Relaxed structures: NaBiSSe

In NaBiSSe, every Na atom was replaced by Li or K. Each began in the structure of NaBiSSe, and the atoms and the lattice relaxed within its symmetry.

NaBiSSe (R3m), relaxed in r2SCAN (VASP):
{"group": "R3m", "cell": {"a": 4.118, "c": 20.674}, "sites": [["Bi", "3a", 0, 0, 0.493], ["Na", "3a", 0, 0, 0.0006], ["S", "3a", 0, 0, 0.7493], ["Se", "3a", 0, 0, 0.2428]]}

NaBiSSe (R3m), relaxed in r2SCAN+D3(BJ) (GPAW):
{"group": "R3m", "cell": {"a": 4.096, "c": 20.471}, "sites": [["Bi", "3a", 0, 0, 0.5071], ["Na", "3a", 0, 0, 0.9992], ["S", "3a", 0, 0, 0.2515], ["Se", "3a", 0, 0, 0.7565]]}

LiBiSSe (R3m), relaxed in r2SCAN (VASP):
{"group": "R3m", "cell": {"a": 4.033, "c": 19.425}, "sites": [["Bi", "3a", 0, 0, 0.5075], ["Li", "3a", 0, 0, 0.9961], ["S", "3a", 0, 0, 0.2598], ["Se", "3a", 0, 0, 0.7509]]}

KBiSSe (R3m), relaxed in r2SCAN+D3(BJ) (GPAW):
{"group": "R3m", "cell": {"a": 4.176, "c": 22.439}, "sites": [["Bi", "3a", 0, 0, 0.5068], ["K", "3a", 0, 0, 0.9998], ["S", "3a", 0, 0, 0.2424], ["Se", "3a", 0, 0, 0.7653]]}
